Relaxed structures: TaWS3Se

Sheets with different numbers of (100) layers were taken from layered TaWS3Se, stacked as in the bulk. Indices refer to the conventional cell of the ordered crystal (Cm). Each sheet stands free in vacuum, and its atoms and in-plane lattice relaxed.

A sheet of TaWS3Se (Cm), 1 layer, relaxed in r2SCAN+D3(BJ):
6
Lattice="5.7053 0 0 0 3.2905 0 0 0 16.3087" pbc="T T F"
Se 0.972 1.645 6.524
S 3.781 0 6.727
Ta 0.004 0 8.248
W 2.855 1.645 8.244
S 3.774 0 9.776
S 0.975 1.645 9.756

A sheet of TaWS3Se (Cm), 1 layer, relaxed in rVV10:
6
Lattice="5.775 0 0 0 3.3317 0 0 0 16.3087" pbc="T T F"
Se 0.984 1.666 6.493
S 3.828 0 6.703
W 2.895 1.666 8.246
Ta 5.773 0 8.251
S 3.82 0 9.804
S 0.987 1.666 9.778

A sheet of TaWS3Se (Cm), 2 layers, relaxed in r2SCAN+D3(BJ):
12
Lattice="5.699 0 0 0 3.2867 0 0 0 22.5366" pbc="T T F"
Se 0.976 1.643 6.536
S 3.779 0 6.739
Ta 0.005 0 8.259
W 2.856 1.643 8.262
S 3.775 0 9.79
S 0.977 1.643 9.767
Se 0.008 0 12.746
S 2.816 1.643 12.936
W 1.892 0 14.453
Ta 4.738 1.643 14.462
S 0.014 0 15.975
S 2.806 1.643 15.991

A sheet of TaWS3Se (Cm), 2 layers, relaxed in rVV10:
12
Lattice="5.7726 0 0 0 3.3301 0 0 0 22.5366" pbc="T T F"
Se 0.991 1.665 6.485
S 3.829 0 6.696
Ta 0.001 0 8.241
W 2.899 1.665 8.245
S 3.825 0 9.8
S 0.991 1.665 9.77
Se 0.006 0 12.736
S 2.852 1.665 12.93
W 1.92 0 14.474
Ta 4.792 1.665 14.486
S 0.013 0 16.016
S 2.839 1.665 16.039

A sheet of TaWS3Se (Cm), 3 layers, relaxed in r2SCAN+D3(BJ):
18
Lattice="5.6974 0 0 0 3.2849 0 0 0 28.7646" pbc="T T F"
Se 0.978 1.642 6.554
S 3.78 0 6.758
Ta 0.007 0 8.278
W 2.857 1.642 8.282
S 3.776 0 9.81
S 0.978 1.642 9.787
Se 0.014 0 12.761
S 2.817 1.642 12.949
W 1.897 0 14.472
Ta 4.737 1.642 14.474
S 0.018 0 15.984
S 2.81 1.642 16.005
Se 4.744 1.642 18.954
S 1.854 0 19.143
Ta 3.775 0 20.67
W 0.93 1.642 20.661
S 1.843 0 22.2
S 4.75 1.642 22.184

A sheet of TaWS3Se (Cm), 3 layers, relaxed in rVV10:
18
Lattice="5.7726 0 0 0 3.3293 0 0 0 28.7646" pbc="T T F"
Se 0.994 1.665 6.483
S 3.832 0 6.695
Ta 0.004 0 8.24
W 2.901 1.665 8.245
S 3.828 0 9.8
S 0.993 1.665 9.769
Se 0.014 0 12.729
S 2.855 1.665 12.925
W 1.927 0 14.473
Ta 4.795 1.665 14.477
S 0.018 0 16.007
S 2.847 1.665 16.035
Se 4.804 1.665 18.963
S 1.878 0 19.158
Ta 3.817 0 20.714
W 0.945 1.665 20.701
S 4.811 1.665 22.245
S 1.865 0 22.267
